Relaxed structures: SrF2

Biaxial strain was applied to SrF2 in the (001) plane. Positive strain is tensile. The atoms and the rest of the lattice relaxed, so that the only stress is the imposed one.

SrF2 (Fm-3m), -0.75% biaxial strain in the (001) plane, relaxed in PBEsol (VASP):
{"group": "I4/mmm", "cell": {"a": 4.048, "c": 5.8}, "sites": [["F", "4d", 0, 0.5, 0.25], ["Sr", "2a", 0, 0, 0]]}

SrF2 (Fm-3m), -0.75% biaxial strain in the (001) plane, relaxed in LDA (ABINIT):
{"group": "I4/mmm", "cell": {"a": 3.972, "c": 5.695}, "sites": [["F", "4d", 0, 0.5, 0.25], ["Sr", "2a", 0, 0, 0]]}

SrF2 (Fm-3m), -1.5% biaxial strain in the (001) plane, relaxed in PBEsol (VASP):
{"group": "I4/mmm", "cell": {"a": 4.017, "c": 5.835}, "sites": [["F", "4d", 0, 0.5, 0.25], ["Sr", "2a", 0, 0, 0]]}

SrF2 (Fm-3m), -1.5% biaxial strain in the (001) plane, relaxed in LDA (ABINIT):
{"group": "I4/mmm", "cell": {"a": 3.941, "c": 5.731}, "sites": [["F", "4d", 0, 0.5, 0.25], ["Sr", "2a", 0, 0, 0]]}

SrF2 (Fm-3m), -2.25% biaxial strain in the (001) plane, relaxed in PBEsol (VASP):
{"group": "I4/mmm", "cell": {"a": 3.987, "c": 5.87}, "sites": [["F", "4d", 0, 0.5, 0.25], ["Sr", "2a", 0, 0, 0]]}

SrF2 (Fm-3m), -2.25% biaxial strain in the (001) plane, relaxed in LDA (ABINIT):
{"group": "I4/mmm", "cell": {"a": 3.911, "c": 5.769}, "sites": [["F", "4d", 0, 0.5, 0.25], ["Sr", "2a", 0, 0, 0]]}

SrF2 (Fm-3m), -2.25% biaxial strain in the (001) plane, other dimensions held, relaxed in PBEsol (VASP):
{"group": "I4/mmm", "cell": {"a": 3.987, "c": 5.768}, "sites": [["F", "4d", 0, 0.5, 0.25], ["Sr", "2a", 0, 0, 0]]}

SrF2 (Fm-3m), -2.25% biaxial strain in the (001) plane, other dimensions held, relaxed in LDA (ABINIT):
{"group": "I4/mmm", "cell": {"a": 3.911, "c": 5.659}, "sites": [["F", "4d", 0, 0.5, 0.25], ["Sr", "2a", 0, 0, 0]]}
